Hexagonal MgTi4AlC2 from first principles

This crystal was built from MgV4AlC2 (P-6m2) by replacing V by Ti.

How was it computed?
The geometry is from r2SCAN (our DFT code, 500 eV cutoff) under symmetry constraints. Values from the hybrid HSE06 (our DFT code), PBEsol (our DFT code) and the machine-learned potential MACE-MPA-0 follow a separate relaxation.

Computing times, on virtual CPUs of a shared AMD EPYC server
Method | k-points | One run
r2SCAN (our DFT code) | 16×16×3 | 68 s on 1 CPU
PBEsol (our DFT code) | 16×16×3 | 41 s on 1 CPU
r2SCAN+SOC (our DFT code) | 16×16×3 | 2.6 min on 1 CPU
HSE06 (our DFT code) | 13×13×3 | 48 s on 6 CPUs
MACE-MPA-0 | n/a | under 1 s on 1 CPU
One run is the wall time to compute the 8-atom cell from scratch, at fixed geometry with those k-points, plus any analysis of its bands, orbitals and charges, which differs between methods.

The formation energy's elemental references include diamond-cubic C. HSE06 tends to make a metal's bands too wide and its moments too large, so a GGA is often nearer to measurement. The density of states is a broadened average over interpolated bands, and can be 20% or more from the value at the Fermi level itself.

Where are the atoms?
The crystal is hexagonal (P-6m2). Its primitive cell in fractional coordinates:
a, b, c = 3.072, 3.072, 14.33 Å; α, β, γ = 90°, 90°, 120°
C 0.6667 0.3333 0.2606
C 0.6667 0.3333 0.7394
Mg 0 0 0
Al 0.3333 0.6667 0.5
Ti 0 0 0.341
Ti 0 0 0.659
Ti 0.3333 0.6667 0.1824
Ti 0.3333 0.6667 0.8176

What is known of its stability?
At 0 K, PBEsol finds an imaginary vibration in a supercell of 400 atoms, which may only come from too few k-points, though PBEsol in the program GPAW finds no imaginary vibration at the zone centre.

What does the calculation predict?
Property | r2SCAN | HSE06 | PBEsol | MACE-MPA-0
Formation energy (eV/atom) | −0.698 | −0.709 | −0.638 | −0.617
Volume per atom (Å³) | 14.64 | 14.47 | 14.37 | 14.43
Bulk modulus (GPa) | n/a | n/a | 120 | 123
Density of states at E_F (states/eV per atom) | 0.54 | 0.36 | 0.62 | n/a
Shear modulus (GPa) | n/a | n/a | 44 | 63
Highest phonon at Γ (cm⁻¹) | n/a | n/a | 656 | 550

It has no band gap in r2SCAN, and the states at the Fermi level are mainly Ti d. It has none in HSE06 either.